Relaxed structures: Ga2HfMoO8

In Ga2HfMoO8, a fraction x of the Ga atoms was replaced by Al. Every composition used one cell of 12 atoms with 2 of these sites, and the atoms and the lattice relaxed.

Ga2HfMoO8 (Cm), unstable to distortion according to a learned potential, relaxed in PBEsol (ABINIT):
{"group": "Cm", "cell": {"a": 12.605, "b": 3.817, "c": 6.578, "beta": 107.47}, "sites": [["Ga", "2a", 0.1959, 0, 0.8151], ["Ga", "2a", 0.2993, 0.5, 0.184], ["Hf", "2a", 0.1028, 0, 0.235], ["Mo", "2a", 0.3957, 0.5, 0.7819], ["O", "2a", 0.0454, 0, 0.8611], ["O", "2a", 0.1355, 0, 0.5324], ["O", "2a", 0.1462, 0.5, 0.2005], ["O", "2a", 0.2466, 0.5, 0.8412], ["O", "2a", 0.2591, 0, 0.1283], ["O", "2a", 0.3613, 0.5, 0.5019], ["O", "2a", 0.3759, 0, 0.7963], ["O", "2a", 0.4363, 0.5, 0.1223]]}

AlGaHfMoO8 (Cm), relaxed in PBEsol (ABINIT):
{"group": "Cm", "cell": {"a": 12.491, "b": 3.799, "c": 6.473, "beta": 107.48}, "sites": [["Al", "2a", 0.2972, 0.5, 0.1788], ["Ga", "2a", 0.1976, 0, 0.8209], ["Hf", "2a", 0.1031, 0, 0.2334], ["Mo", "2a", 0.3944, 0.5, 0.7789], ["O", "2a", 0.0447, 0, 0.8578], ["O", "2a", 0.1372, 0, 0.5346], ["O", "2a", 0.1487, 0.5, 0.1948], ["O", "2a", 0.2464, 0.5, 0.8528], ["O", "2a", 0.265, 0, 0.1373], ["O", "2a", 0.3571, 0.5, 0.4928], ["O", "2a", 0.3743, 0, 0.7929], ["O", "2a", 0.4343, 0.5, 0.125]]}

Al2HfMoO8 (Cm), relaxed in PBEsol (ABINIT):
{"group": "Cm", "cell": {"a": 12.226, "b": 3.784, "c": 6.444, "beta": 107.32}, "sites": [["Al", "2a", 0.2046, 0, 0.8251], ["Al", "2a", 0.2965, 0.5, 0.177], ["Hf", "2a", 0.3949, 0.5, 0.7585], ["Mo", "2a", 0.1045, 0, 0.2213], ["O", "2a", 0.066, 0, 0.8789], ["O", "2a", 0.1341, 0.5, 0.2055], ["O", "2a", 0.1412, 0, 0.5079], ["O", "2a", 0.2354, 0.5, 0.868], ["O", "2a", 0.2594, 0, 0.15], ["O", "2a", 0.3526, 0, 0.8026], ["O", "2a", 0.359, 0.5, 0.4572], ["O", "2a", 0.4518, 0.5, 0.1478]]}
